Crystal record: ZnB2CGe (Pmn21)

This crystal was built from CdB2CGe (Pmn21; itself made from MgB2C2 by substitution) by replacing Cd by Zn.

Structure relaxed by PBEsol in the program GPAW. Relaxed separately: the machine-learned potential PET-OMat-S.

Computing times, on virtual CPUs of a shared server
Method | k-points | One run
PBEsol (GPAW) | 12×3×7 | 4.2 min on 2 CPUs
PET-OMat-S | n/a | under 1 s on 1 CPU
One run is the wall time to compute the 10-atom cell from scratch, at fixed geometry with those k-points, plus any analysis of its bands, orbitals and charges, which differs between methods.

A machine-learned potential finds that this structure, once disturbed, distorts and gains at least 94 meV per atom. The density of states is a broadened average over interpolated bands, and can be 20% or more from the value at the Fermi level itself. The formation energy's elemental references include diamond-cubic C.

The crystal is orthorhombic (Pmn21). Its primitive cell in JSON:
{"lattice_angstrom": [[2.8024, 0.0, 0.0], [0.0, 9.6462, 0.0], [0.0, 0.0, 4.5834]], "species": ["B", "B", "B", "B", "C", "C", "Ge", "Ge", "Zn", "Zn"], "fractional": [[0.0, 0.9888, 0.2664], [0.0, 0.6137, 0.8711], [0.5, 0.3863, 0.3711], [0.5, 0.0112, 0.7664], [0.0, 0.0084, 0.6013], [0.5, 0.9916, 0.1013], [0.0, 0.5615, 0.3742], [0.5, 0.4385, 0.8742], [0.0, 0.8223, 0.887], [0.5, 0.1777, 0.387]]}

Method | Formation energy (eV/atom) | Volume per atom (Å³) | Bulk modulus (GPa) | Density of states at E_F (states/eV per atom)
PBEsol | 0.470 | 12.39 | n/a | 0.15
PET-OMat-S | 0.431 | 12.65 | 96 | n/a

It has no band gap in PBEsol.

At 0 K, PET-OMat-S finds it unstable, with imaginary vibration in a supercell of 80 atoms (down to 164i cm⁻¹). In PBEsol it is unstable against its elements.